Relaxed structures: LaAu2AlO4

In LaAu2AlO4, every Al atom was replaced by Sc, Ga or In. Each began in the structure of LaAu2AlO4, and the atoms and the lattice relaxed within its symmetry.

LaAu2AlO4 (C2/m), unstable to distortion according to a learned potential, relaxed in HSE06 (VASP):
{"group": "C2/m", "cell": {"a": 12.013, "b": 3.359, "c": 5.98, "beta": 97.87}, "sites": [["Al", "2c", 0, 0, 0.5], ["Au", "4i", 0.2498, 0, 0.2883], ["La", "2b", 0, 0.5, 0], ["O", "4i", 0.0788, 0, 0.2552], ["O", "4i", 0.0812, 0.5, 0.6503]]}

LaAu2AlO4 (C2/m), unstable to distortion according to a learned potential, relaxed in PBEsol (VASP):
{"group": "C2/m", "cell": {"a": 11.975, "b": 3.316, "c": 5.995, "beta": 98.34}, "sites": [["Al", "2c", 0, 0, 0.5], ["Au", "4i", 0.2499, 0.5, 0.7095], ["La", "2b", 0, 0.5, 0], ["O", "4i", 0.0795, 0, 0.2568], ["O", "4i", 0.0806, 0.5, 0.6506]]}

LaAu2AlO4 (C2/m), unstable to distortion according to a learned potential, relaxed in r2SCAN (VASP):
{"group": "C2/m", "cell": {"a": 12.042, "b": 3.329, "c": 6.017, "beta": 98.26}, "sites": [["Al", "2c", 0, 0, 0.5], ["Au", "4i", 0.2499, 0, 0.2892], ["La", "2b", 0, 0.5, 0], ["O", "4i", 0.079, 0, 0.2584], ["O", "4i", 0.0807, 0.5, 0.6498]]}

LaAu2AlO4 (C2/m), unstable to distortion according to a learned potential, relaxed in optPBE-vdW (VASP):
{"group": "C2/m", "cell": {"a": 12.169, "b": 3.384, "c": 6.051, "beta": 98.18}, "sites": [["Al", "2c", 0, 0, 0.5], ["Au", "4i", 0.2497, 0, 0.2862], ["La", "2b", 0, 0.5, 0], ["O", "4i", 0.0781, 0, 0.2557], ["O", "4i", 0.0807, 0.5, 0.6503]]}

LaAu2ScO4 (C2/m), relaxed in PBEsol (VASP):
{"group": "C2/m", "cell": {"a": 12.074, "b": 3.523, "c": 6.176, "beta": 99.24}, "sites": [["Au", "4i", 0.2493, 0.5, 0.7167], ["La", "2b", 0, 0.5, 0], ["O", "4i", 0.0818, 0.5, 0.6646], ["O", "4i", 0.082, 0, 0.2282], ["Sc", "2c", 0, 0, 0.5]]}

LaAu2ScO4 (C2/m), relaxed in r2SCAN (VASP):
{"group": "C2/m", "cell": {"a": 12.18, "b": 3.544, "c": 6.221, "beta": 99.39}, "sites": [["Au", "4i", 0.2495, 0.5, 0.7198], ["La", "2b", 0, 0.5, 0], ["O", "4i", 0.0819, 0, 0.2291], ["O", "4i", 0.0821, 0.5, 0.6649], ["Sc", "2c", 0, 0, 0.5]]}

LaAu2ScO4 (C2/m), relaxed in optPBE-vdW (VASP):
{"group": "C2/m", "cell": {"a": 12.307, "b": 3.573, "c": 6.253, "beta": 99.3}, "sites": [["Au", "4i", 0.2494, 0.5, 0.7229], ["La", "2b", 0, 0.5, 0], ["O", "4i", 0.0817, 0, 0.2283], ["O", "4i", 0.0818, 0.5, 0.665], ["Sc", "2c", 0, 0, 0.5]]}

LaAu2GaO4 (C2/m), unstable to distortion according to a learned potential, relaxed in PBEsol (VASP):
{"group": "C2/m", "cell": {"a": 12.061, "b": 3.434, "c": 6.023, "beta": 98.81}, "sites": [["Au", "4i", 0.2493, 0, 0.2897], ["Ga", "2c", 0, 0, 0.5], ["La", "2b", 0, 0.5, 0], ["O", "4i", 0.0797, 0, 0.2462], ["O", "4i", 0.0829, 0.5, 0.6565]]}

LaAu2GaO4 (C2/m), unstable to distortion according to a learned potential, relaxed in r2SCAN (VASP):
{"group": "C2/m", "cell": {"a": 12.133, "b": 3.442, "c": 6.052, "beta": 98.53}, "sites": [["Au", "4i", 0.2496, 0, 0.2881], ["Ga", "2c", 0, 0, 0.5], ["La", "2b", 0, 0.5, 0], ["O", "4i", 0.0797, 0, 0.2471], ["O", "4i", 0.0827, 0.5, 0.6551]]}

LaAu2GaO4 (C2/m), unstable to distortion according to a learned potential, relaxed in optPBE-vdW (VASP):
{"group": "C2/m", "cell": {"a": 12.268, "b": 3.508, "c": 6.091, "beta": 98.58}, "sites": [["Au", "4i", 0.2492, 0, 0.2847], ["Ga", "2c", 0, 0, 0.5], ["La", "2b", 0, 0.5, 0], ["O", "4i", 0.0789, 0, 0.2436], ["O", "4i", 0.083, 0.5, 0.657]]}

LaAu2InO4 (C2/m), unstable to distortion according to a learned potential, relaxed in PBEsol (VASP):
{"group": "C2/m", "cell": {"a": 12.211, "b": 3.61, "c": 6.237, "beta": 100.56}, "sites": [["Au", "4i", 0.2489, 0, 0.2766], ["In", "2c", 0, 0, 0.5], ["La", "2b", 0, 0.5, 0], ["O", "4i", 0.0815, 0, 0.2223], ["O", "4i", 0.0848, 0.5, 0.6717]]}

LaAu2InO4 (C2/m), unstable to distortion according to a learned potential, relaxed in r2SCAN (VASP):
{"group": "C2/m", "cell": {"a": 12.29, "b": 3.62, "c": 6.272, "beta": 100.42}, "sites": [["Au", "4i", 0.249, 0, 0.2757], ["In", "2c", 0, 0, 0.5], ["La", "2b", 0, 0.5, 0], ["O", "4i", 0.0813, 0, 0.2239], ["O", "4i", 0.0846, 0.5, 0.6706]]}

LaAu2InO4 (C2/m), unstable to distortion according to a learned potential, relaxed in optPBE-vdW (VASP):
{"group": "C2/m", "cell": {"a": 12.43, "b": 3.666, "c": 6.327, "beta": 100.31}, "sites": [["Au", "4i", 0.2489, 0, 0.2721], ["In", "2c", 0, 0, 0.5], ["La", "2b", 0, 0.5, 0], ["O", "4i", 0.0812, 0, 0.2207], ["O", "4i", 0.0846, 0.5, 0.6725]]}

LaAu2GaO4 (C2/m), held on the lattice of LaAu2AlO4, relaxed in HSE06 (VASP):
{"group": "C2/m", "cell": {"a": 12.013, "b": 3.367, "c": 5.984, "beta": 97.96}, "sites": [["Au", "4i", 0.2496, 0.5, 0.7159], ["Ga", "2c", 0, 0, 0.5], ["La", "2b", 0, 0.5, 0], ["O", "4i", 0.0813, 0, 0.2459], ["O", "4i", 0.0822, 0.5, 0.6548]]}

LaAu2GaO4 (C2/m), held on the lattice of LaAu2AlO4, relaxed in PBEsol (VASP):
{"group": "C2/m", "cell": {"a": 11.975, "b": 3.316, "c": 5.995, "beta": 98.34}, "sites": [["Au", "4i", 0.2493, 0.5, 0.7141], ["Ga", "2c", 0, 0, 0.5], ["La", "2b", 0, 0.5, 0], ["O", "4i", 0.0817, 0.5, 0.6559], ["O", "4i", 0.0822, 0, 0.2478]]}

LaAu2GaO4 (C2/m), held on the lattice of LaAu2AlO4, relaxed in r2SCAN (VASP):
{"group": "C2/m", "cell": {"a": 12.041, "b": 3.329, "c": 6.016, "beta": 98.21}, "sites": [["Au", "4i", 0.2492, 0.5, 0.7154], ["Ga", "2c", 0, 0, 0.5], ["La", "2b", 0, 0.5, 0], ["O", "4i", 0.0815, 0.5, 0.6546], ["O", "4i", 0.082, 0, 0.2486]]}

LaAu2GaO4 (C2/m), held on the lattice of LaAu2AlO4, relaxed in optPBE-vdW (VASP):
{"group": "C2/m", "cell": {"a": 12.169, "b": 3.384, "c": 6.05, "beta": 98.15}, "sites": [["Au", "4i", 0.2494, 0.5, 0.7184], ["Ga", "2c", 0, 0, 0.5], ["La", "2b", 0, 0.5, 0], ["O", "4i", 0.0815, 0, 0.2451], ["O", "4i", 0.0818, 0.5, 0.6558]]}
